Relaxed structures: MnCo2Si

In MnCo2Si, one Mn atom in 8 was replaced by Ge or As. All runs used one cell of 32 atoms, in which the atoms and the lattice relaxed.

Ge substituting for Mn in MnCo2Si (Fm-3m), 1 in 8, spin-polarized, relaxed in r2SCAN:
{"group": "Fm-3m", "cell": {"a": 11.185}, "sites": [["Co", "32f", 0.1235, 0.1235, 0.1235], ["Co", "32f", 0.1254, 0.1254, 0.3746], ["Ge", "4a", 0, 0, 0], ["Mn", "4b", 0, 0, 0.5], ["Mn", "24d", 0, 0.25, 0.25], ["Si", "8c", 0.25, 0.25, 0.25], ["Si", "24e", 0, 0, 0.2541]]}

Ge substituting for Mn in MnCo2Si (Fm-3m), 1 in 8, spin-polarized, relaxed in PBEsol:
{"group": "Fm-3m", "cell": {"a": 11.141}, "sites": [["Co", "32f", 0.1235, 0.1235, 0.1235], ["Co", "32f", 0.1254, 0.1254, 0.3746], ["Ge", "4a", 0, 0, 0], ["Mn", "4b", 0, 0, 0.5], ["Mn", "24d", 0, 0.25, 0.25], ["Si", "8c", 0.25, 0.25, 0.25], ["Si", "24e", 0, 0, 0.2547]]}

As substituting for Mn in MnCo2Si (Fm-3m), 1 in 8, spin-polarized, relaxed in r2SCAN:
{"group": "Fm-3m", "cell": {"a": 11.202}, "sites": [["As", "4a", 0, 0, 0], ["Co", "32f", 0.1226, 0.1226, 0.1226], ["Co", "32f", 0.1255, 0.1255, 0.3745], ["Mn", "4b", 0, 0, 0.5], ["Mn", "24d", 0, 0.25, 0.25], ["Si", "8c", 0.25, 0.25, 0.25], ["Si", "24e", 0, 0, 0.2565]]}

As substituting for Mn in MnCo2Si (Fm-3m), 1 in 8, spin-polarized, relaxed in PBEsol:
{"group": "Fm-3m", "cell": {"a": 11.157}, "sites": [["As", "4a", 0, 0, 0], ["Co", "32f", 0.1227, 0.1227, 0.1227], ["Co", "32f", 0.1256, 0.1256, 0.3744], ["Mn", "4b", 0, 0, 0.5], ["Mn", "24d", 0, 0.25, 0.25], ["Si", "8c", 0.25, 0.25, 0.25], ["Si", "24e", 0, 0, 0.2569]]}
